Crystal record: KLaNb2O6 (I-42m)

The starting structure is that of SrRuO3 (I4/mcm), with Sr replaced by equal parts of K and La and Ru replaced by Nb in one ordered arrangement.

How was it computed?
VASP relaxed the cell in r2SCAN, with PBE PAW potentials (O, K_sv, Nb_sv, La), a 520 eV cutoff, Gaussian smearing of 0.1 eV. A copy was also relaxed with the machine-learned potential MACE-MPA-0.

Computing times, on virtual CPUs of a shared Intel Xeon server
Method | k-points | One run
r2SCAN (VASP) | 8×8×8 | not given
r2SCAN (GPAW) | 8×8×8 | 11 min on 8 CPUs
MACE-MPA-0 | n/a | under 1 s on 1 CPU
One run is the wall time to compute the 10-atom cell from scratch, at fixed geometry with those k-points, plus any analysis of its bands, orbitals and charges, which differs between methods.

The density of states is a broadened average over interpolated bands, and can be 20% or more from the value at the Fermi level itself.

Where are the atoms?
data_KLaNb2O6
_symmetry_space_group_name_H-M 'I-42m'
_symmetry_Int_Tables_number 121
_cell_length_a 5.675
_cell_length_b 5.675
_cell_length_c 8.076
_cell_angle_alpha 90
_cell_angle_beta 90
_cell_angle_gamma 90
loop_
_atom_site_label
_atom_site_fract_x
_atom_site_fract_y
_atom_site_fract_z
O1 0.2221 0.2221 0.2561
O2 0 0.5 0
K1 0 0 0
Nb1 0 0.5 0.25
La1 0 0 0.5

What does the calculation predict?
Formation energy (eV/atom): r2SCAN gives −3.030, MACE-MPA-0 gives −2.803
Volume per atom (Å³): r2SCAN gives 13.00, MACE-MPA-0 gives 13.32
Density of states at E_F (states/eV per atom): r2SCAN gives 0.28

It has no band gap in r2SCAN, and the states at the Fermi level are mainly Nb d.

What is known of its stability?
At 0 K, MACE-MPA-0 finds it unstable, with imaginary vibration at the zone centre (down to 62i cm⁻¹).